Relaxed structures: FeBi2SnO6

Films of FeBi2SnO6 with (010) faces were cut to different thicknesses. Each has the bulk's composition, and bare surfaces. Indices refer to the conventional cell of the ordered crystal (P21/c). The in-plane lattice was held at the bulk's, and all atoms relaxed.

FeBi2SnO6 (P21/c), spin-polarized, relaxed in PBEsol:
{"group": "P2_1/c", "cell": {"a": 5.49, "b": 6.012, "c": 9.38, "beta": 124.24}, "sites": [["Bi", "4e", 0.2341, 0.5533, 0.2504], ["Fe", "2a", 0, 0, 0], ["O", "4e", 0.1333, 0.6759, 0.9553], ["O", "4e", 0.2733, 0.2, 0.9471], ["O", "4e", 0.3593, 0.5386, 0.7423], ["Sn", "2d", 0.5, 0, 0.5]]}

FeBi2SnO6 (P21/c), spin-polarized, relaxed in r2SCAN:
{"group": "P2_1/c", "cell": {"a": 5.519, "b": 6.035, "c": 9.437, "beta": 124.45}, "sites": [["Bi", "4e", 0.2369, 0.5476, 0.2506], ["Fe", "2a", 0, 0, 0], ["O", "4e", 0.1346, 0.6719, 0.9544], ["O", "4e", 0.2782, 0.2015, 0.9461], ["O", "4e", 0.364, 0.5378, 0.745], ["Sn", "2d", 0.5, 0, 0.5]]}

The (010) surface of FeBi2SnO6 (P21/c), 6.0 Å film, spin-polarized, relaxed in HSE06:
20
Lattice="5.5201 0.023 0 -0.1814 7.7842 0 0 0 18.4115" pbc="T T F"
O 1.562 3.594 6.717
O 1.753 0.209 6.815
Bi 2.518 6.057 7.135
O 4.785 1.967 7.384
Bi 2.656 2.033 7.83
Fe 0.116 0.173 7.902
Sn 0.01 3.791 7.934
O 0.634 5.782 8.042
O 3.668 4.28 8.489
O 3.564 7.234 8.704
O 0.894 3.33 9.707
O 0.999 0.377 9.923
O 3.485 1.902 10.369
Fe 2.785 4.076 10.509
Sn 2.679 7.695 10.477
Bi 5.326 5.937 10.581
O 1.934 5.848 11.027
Bi 5.368 2.177 11.277
O 4.422 4.112 11.596
O 4.231 7.498 11.694

The (010) surface of FeBi2SnO6 (P21/c), 6.0 Å film, spin-polarized, relaxed in PBEsol:
20
Lattice="5.4898 0 0 -0.2127 7.7549 0 0 0 18.4115" pbc="T T F"
O 1.529 3.69 6.691
O 1.666 0.143 6.756
Bi 2.475 5.938 7.137
O 4.846 1.885 7.467
Bi 2.612 1.956 7.739
Fe 0.203 0.194 7.988
Sn -0.006 3.79 7.977
O 0.572 5.814 8.141
O 3.567 4.237 8.517
O 3.538 7.25 8.656
O 0.9 3.373 9.756
O 0.928 0.36 9.894
O 3.423 1.937 10.27
Fe 2.842 4.072 10.423
Sn 2.632 7.667 10.434
Bi 5.251 5.833 10.672
O 1.995 5.762 10.944
Bi 5.326 2.06 11.274
O 4.305 4.021 11.656
O 4.167 7.567 11.72

The (010) surface of FeBi2SnO6 (P21/c), 6.0 Å film, spin-polarized, relaxed in r2SCAN:
20
Lattice="5.5185 0.0116 0 -0.1975 7.7825 0 0 0 18.4115" pbc="T T F"
O 1.556 3.633 6.707
O 1.719 0.187 6.806
Bi 2.52 6.02 7.14
O 4.806 1.936 7.399
Bi 2.642 2.017 7.825
Fe 0.118 0.173 7.883
Sn -0.001 3.798 7.934
O 0.616 5.794 8.086
O 3.645 4.271 8.5
O 3.565 7.237 8.706
O 0.904 3.34 9.705
O 0.984 0.374 9.912
O 3.474 1.909 10.326
Fe 2.779 4.07 10.528
Sn 2.66 7.695 10.478
Bi 5.302 5.914 10.587
O 1.948 5.822 11.013
Bi 5.378 2.135 11.271
O 4.379 4.084 11.605
O 4.216 7.53 11.705

The (010) surface of FeBi2SnO6 (P21/c), 9.0 Å film, spin-polarized, relaxed in HSE06:
30
Lattice="5.5201 0.023 0 -0.1814 7.7842 0 0 0 21.4176" pbc="T T F"
O 2.138 0.285 6.71
O 1.857 3.681 6.669
Bi 2.792 6.145 7.199
O 5.069 1.978 7.329
Fe 0.478 0.283 7.719
Bi 2.968 2.12 7.849
Sn 0.286 3.846 7.817
O 0.774 5.908 7.905
O 3.973 4.266 8.452
O 3.545 7.162 8.966
O 1.068 3.457 9.628
O 0.938 0.307 9.741
O 3.454 1.902 10.33
Bi 5.319 5.96 10.275
Sn 2.76 0.012 10.709
Fe 2.669 3.904 10.709
Bi 0.02 1.848 11.142
O 1.885 5.905 11.088
O 4.401 7.5 11.677
O 4.271 4.35 11.79
O 1.794 0.645 12.452
O 1.366 3.541 12.966
O 4.564 1.899 13.512
Sn 5.052 3.962 13.601
Bi 2.371 5.687 13.568
Fe 4.861 7.524 13.698
O 0.27 5.829 14.089
Bi 2.546 1.662 14.219
O 3.482 4.127 14.749
O 3.2 7.522 14.708

The (010) surface of FeBi2SnO6 (P21/c), 9.0 Å film, spin-polarized, relaxed in PBEsol:
30
Lattice="5.4898 0 0 -0.2127 7.7549 0 0 0 21.4176" pbc="T T F"
O 2.176 0.229 6.652
O 1.93 3.734 6.679
Bi 2.85 5.992 7.209
O 5.176 1.886 7.38
Fe 0.659 0.299 7.759
Bi 2.983 2.004 7.839
Sn 0.314 3.827 7.809
O 0.787 5.914 7.931
O 3.978 4.288 8.533
O 3.527 7.123 8.979
O 0.931 0.277 9.722
O 1.081 3.501 9.657
Bi 5.24 5.88 10.238
O 3.379 1.927 10.27
Sn 2.745 0 10.709
Fe 2.639 3.877 10.709
O 1.898 5.828 11.148
Bi 0.037 1.875 11.18
O 4.346 7.478 11.696
O 4.196 4.254 11.761
O 1.75 0.632 12.438
O 1.299 3.467 12.884
O 4.49 1.841 13.487
Sn 4.963 3.928 13.609
Bi 2.294 5.751 13.579
Fe 4.618 7.456 13.658
O 0.101 5.869 14.037
Bi 2.427 1.763 14.209
O 3.347 4.021 14.738
O 3.101 7.526 14.766

The (010) surface of FeBi2SnO6 (P21/c), 9.0 Å film, spin-polarized, relaxed in r2SCAN:
30
Lattice="5.5185 0.0116 0 -0.1975 7.7825 0 0 0 21.4176" pbc="T T F"
O 2.171 0.26 6.673
O 1.909 3.713 6.662
Bi 2.848 6.087 7.19
O 5.149 1.946 7.351
Fe 0.581 0.3 7.726
Bi 3.002 2.075 7.835
Sn 0.322 3.853 7.804
O 0.808 5.917 7.922
O 4.004 4.276 8.46
O 3.544 7.144 8.977
O 1.092 3.476 9.63
O 0.938 0.288 9.732
O 3.432 1.91 10.29
Bi 5.291 5.934 10.264
Sn 2.759 0.006 10.709
Fe 2.661 3.897 10.709
O 1.889 5.884 11.128
Bi 0.03 1.86 11.153
O 4.383 7.506 11.686
O 4.229 4.318 11.787
O 1.777 0.65 12.44
O 1.317 3.518 12.958
O 4.513 1.877 13.495
Sn 4.999 3.941 13.613
Bi 2.319 5.719 13.583
Fe 4.74 7.494 13.691
O 0.172 5.848 14.066
Bi 2.473 1.708 14.227
O 3.15 7.534 14.745
O 3.412 4.081 14.756

The (010) surface of FeBi2SnO6 (P21/c), 12.0 Å film, spin-polarized, relaxed in HSE06:
40
Lattice="5.5201 0.023 0 -0.1814 7.7842 0 0 0 24.4236" pbc="T T F"
O 1.67 3.58 6.596
O 1.929 0.319 6.742
Bi 2.654 6.166 7.173
O 4.844 1.966 7.272
Sn 0.09 3.826 7.738
Fe 0.242 0.263 7.754
Bi 2.743 2.113 7.801
O 0.65 5.853 7.841
O 3.787 4.324 8.344
O 3.525 7.238 8.888
O 0.834 3.415 9.562
O 0.871 0.154 9.712
Bi 5.253 5.962 10.25
O 3.271 1.96 10.49
Sn 2.493 7.782 10.638
Fe 2.54 3.846 10.792
O 1.917 5.764 10.926
Bi 5.381 2.15 11.149
O 4.201 7.29 11.717
O 4.493 4.101 11.871
O 1.823 0.197 12.553
O 1.532 3.387 12.706
Bi 2.531 6.031 13.275
O 4.767 1.883 13.498
Fe 5.209 7.75 13.631
Sn 5.344 3.902 13.785
O 0.42 5.841 13.934
Bi 2.584 2.058 14.174
O 3.54 4.057 14.712
O 3.503 7.318 14.862
O 0.856 3.334 15.535
O 1.118 0.42 16.079
O 3.501 1.973 16.582
Bi -0.108 5.994 16.622
Fe 2.912 4.167 16.669
Sn 2.759 7.73 16.685
O 1.993 5.847 17.151
Bi -0.016 2.263 17.25
O 4.599 4.223 17.682
O 4.339 7.483 17.828

The (010) surface of FeBi2SnO6 (P21/c), 12.0 Å film, spin-polarized, relaxed in PBEsol:
40
Lattice="5.4898 0 0 -0.2127 7.7549 0 0 0 24.4236" pbc="T T F"
O 1.721 3.66 6.649
O 1.924 0.261 6.682
Bi 2.658 6.032 7.207
O 4.915 1.887 7.361
Fe 0.366 0.266 7.787
Bi 2.729 2.009 7.822
Sn 0.096 3.822 7.777
O 0.602 5.887 7.887
O 3.765 4.316 8.499
O 3.421 7.203 8.924
O 0.85 3.451 9.621
O 0.801 0.24 9.722
Bi 5.093 5.807 10.293
O 3.226 1.963 10.429
Sn 2.401 7.731 10.671
Fe 2.501 3.812 10.787
O 1.852 5.714 10.964
Bi 5.368 1.968 11.121
O 4.158 7.333 11.754
O 4.324 4.187 11.885
O 1.686 0.309 12.539
O 1.519 3.456 12.67
Bi 2.517 5.846 13.303
O 4.703 1.837 13.459
Fe 5.14 7.689 13.637
Sn 5.252 3.853 13.752
O 0.375 5.84 13.994
Bi 2.455 1.929 14.131
O 3.439 4.117 14.702
O 3.489 7.329 14.803
O 0.782 3.326 15.5
O 1.126 0.438 15.925
O 3.454 2.009 16.537
Fe 3.004 4.144 16.636
Bi -0.123 5.886 16.602
Sn 2.734 7.7 16.647
O 2.064 5.765 17.062
Bi 0.019 2.155 17.217
O 4.563 4.139 17.741
O 4.359 7.537 17.775

The (010) surface of FeBi2SnO6 (P21/c), 12.0 Å film, spin-polarized, relaxed in r2SCAN:
40
Lattice="5.5185 0.0116 0 -0.1975 7.7825 0 0 0 24.4236" pbc="T T F"
O 1.668 3.604 6.608
O 1.884 0.291 6.727
Bi 2.651 6.127 7.181
O 4.854 1.941 7.304
Sn 0.069 3.832 7.746
Fe 0.247 0.262 7.772
Bi 2.711 2.07 7.809
O 0.628 5.86 7.872
O 3.767 4.33 8.412
O 3.509 7.258 8.883
O 0.842 3.423 9.569
O 0.862 0.181 9.718
Bi 5.223 5.906 10.281
O 3.267 1.968 10.475
Sn 2.479 7.773 10.643
Fe 2.558 3.847 10.765
O 1.922 5.747 10.916
Bi 5.405 2.097 11.134
O 4.195 7.305 11.737
O 4.47 4.117 11.876
O 1.809 0.22 12.548
O 1.535 3.408 12.687
Bi 2.547 5.983 13.29
O 4.78 1.861 13.507
Fe 5.219 7.744 13.659
Sn 5.337 3.888 13.78
O 0.409 5.853 13.948
Bi 2.562 2.009 14.143
O 3.523 4.078 14.706
O 3.502 7.32 14.855
O 0.849 3.361 15.54
O 1.106 0.433 16.012
O 3.486 1.974 16.551
Bi -0.147 5.956 16.615
Fe 2.908 4.159 16.652
Sn 2.73 7.729 16.677
O 1.996 5.827 17.12
Bi -0.009 2.23 17.243
O 4.544 4.188 17.697
O 4.329 7.501 17.815
